Relaxed structures: LiGaI4

In LiGaI4, a fraction x of the Ga atoms was replaced by Al. Every composition used one cell of 12 atoms with 2 of these sites, and the atoms and the lattice relaxed.

LiAlI4 (I-4), relaxed in r2SCAN:
{"group": "I-4", "cell": {"a": 6.552, "c": 11.559}, "sites": [["Al", "2d", 0, 0.5, 0.75], ["I", "8g", 0.2221, 0.2655, 0.6259], ["Li", "2a", 0, 0, 0]]}
